Relaxed structures: Sr2Rh4GeSb3

One point defect at a time was put into Sr2Rh4GeSb3: Rh vacancy (site 1 of 3); Rh-on-Sb antisite (4-fold site). The perfect cell has 30 atoms. Its lattice was held, and the atoms relaxed.

Sr2Rh4GeSb3 (P-4m2), relaxed in r2SCAN:
{"group": "P-4m2", "cell": {"a": 4.451, "c": 10.709}, "sites": [["Ge", "1c", 0.5, 0.5, 0.5], ["Rh", "1a", 0, 0, 0], ["Rh", "1b", 0.5, 0.5, 0], ["Rh", "2g", 0, 0.5, 0.3797], ["Sb", "1d", 0, 0, 0.5], ["Sb", "2g", 0, 0.5, 0.1338], ["Sr", "2g", 0, 0.5, 0.7428]]}

Sr2Rh4GeSb3 (P-4m2), relaxed in PBEsol:
{"group": "P-4m2", "cell": {"a": 4.406, "c": 10.675}, "sites": [["Ge", "1c", 0.5, 0.5, 0.5], ["Rh", "1a", 0, 0, 0], ["Rh", "1b", 0.5, 0.5, 0], ["Rh", "2g", 0, 0.5, 0.3785], ["Sb", "1d", 0, 0, 0.5], ["Sb", "2g", 0, 0.5, 0.1345], ["Sr", "2g", 0, 0.5, 0.7427]]}

A neutral Rh vacancy (site 1 of 3) in Sr2Rh4GeSb3 (P-4m2), 30-atom cell, relaxed in r2SCAN:
{"group": "C222", "cell": {"a": 6.294, "b": 18.882, "c": 10.709}, "sites": [["Ge", "2c", 0, 0.5, 0.5], ["Ge", "4h", 0, 0.1648, 0.5], ["Rh", "2b", 0, 0.5, 0], ["Rh", "4g", 0, 0.1729, 0], ["Rh", "4g", 0, 0.3348, 0], ["Rh", "4k", 0.25, 0.25, 0.3851], ["Rh", "8l", 0.2499, 0.0817, 0.625], ["Sb", "2d", 0, 0, 0.5], ["Sb", "4h", 0, 0.3362, 0.5], ["Sb", "4k", 0.25, 0.25, 0.1375], ["Sb", "8l", 0.2412, 0.0834, 0.8751], ["Sr", "4k", 0.25, 0.25, 0.7413], ["Sr", "8l", 0.2463, 0.4169, 0.2518]]}

A neutral Rh vacancy (site 1 of 3) in Sr2Rh4GeSb3 (P-4m2), 30-atom cell, relaxed in PBEsol:
{"group": "C222", "cell": {"a": 6.231, "b": 18.694, "c": 10.675}, "sites": [["Ge", "2c", 0, 0.5, 0.5], ["Ge", "4h", 0, 0.1648, 0.5], ["Rh", "2b", 0, 0.5, 0], ["Rh", "4g", 0, 0.1734, 0], ["Rh", "4g", 0, 0.3351, 0], ["Rh", "4k", 0.25, 0.25, 0.3839], ["Rh", "8l", 0.2495, 0.0817, 0.6267], ["Sb", "2d", 0, 0, 0.5], ["Sb", "4h", 0, 0.3363, 0.5], ["Sb", "4k", 0.25, 0.25, 0.1383], ["Sb", "8l", 0.2372, 0.0825, 0.8759], ["Sr", "4k", 0.25, 0.25, 0.7418], ["Sr", "8l", 0.2441, 0.4168, 0.2523]]}

A neutral Rh-on-Sb antisite (4-fold site) in Sr2Rh4GeSb3 (P-4m2), 30-atom cell, relaxed in r2SCAN:
{"group": "C222", "cell": {"a": 6.294, "b": 18.882, "c": 10.709}, "sites": [["Ge", "2c", 0, 0.5, 0.5], ["Ge", "4h", 0, 0.1573, 0.5], ["Rh", "2a", 0, 0, 0], ["Rh", "2b", 0, 0.5, 0], ["Rh", "2d", 0, 0, 0.5], ["Rh", "4g", 0, 0.1684, 0], ["Rh", "4g", 0, 0.3309, 0], ["Rh", "4k", 0.25, 0.25, 0.389], ["Rh", "8l", 0.2469, 0.079, 0.622], ["Sb", "4h", 0, 0.3375, 0.5], ["Sb", "4k", 0.25, 0.25, 0.1396], ["Sb", "8l", 0.2491, 0.4151, 0.8678], ["Sr", "4k", 0.25, 0.25, 0.7362], ["Sr", "8l", 0.2488, 0.0818, 0.2561]]}

A neutral Rh-on-Sb antisite (4-fold site) in Sr2Rh4GeSb3 (P-4m2), 30-atom cell, relaxed in PBEsol:
{"group": "C222", "cell": {"a": 6.231, "b": 18.694, "c": 10.675}, "sites": [["Ge", "2c", 0, 0.5, 0.5], ["Ge", "4h", 0, 0.158, 0.5], ["Rh", "2a", 0, 0, 0], ["Rh", "2b", 0, 0.5, 0], ["Rh", "2d", 0, 0, 0.5], ["Rh", "4g", 0, 0.1684, 0], ["Rh", "4g", 0, 0.3308, 0], ["Rh", "4k", 0.25, 0.25, 0.3876], ["Rh", "8l", 0.2466, 0.079, 0.6229], ["Sb", "4h", 0, 0.3374, 0.5], ["Sb", "4k", 0.25, 0.25, 0.1403], ["Sb", "8l", 0.249, 0.4151, 0.8671], ["Sr", "4k", 0.25, 0.25, 0.7362], ["Sr", "8l", 0.2487, 0.0818, 0.2563]]}
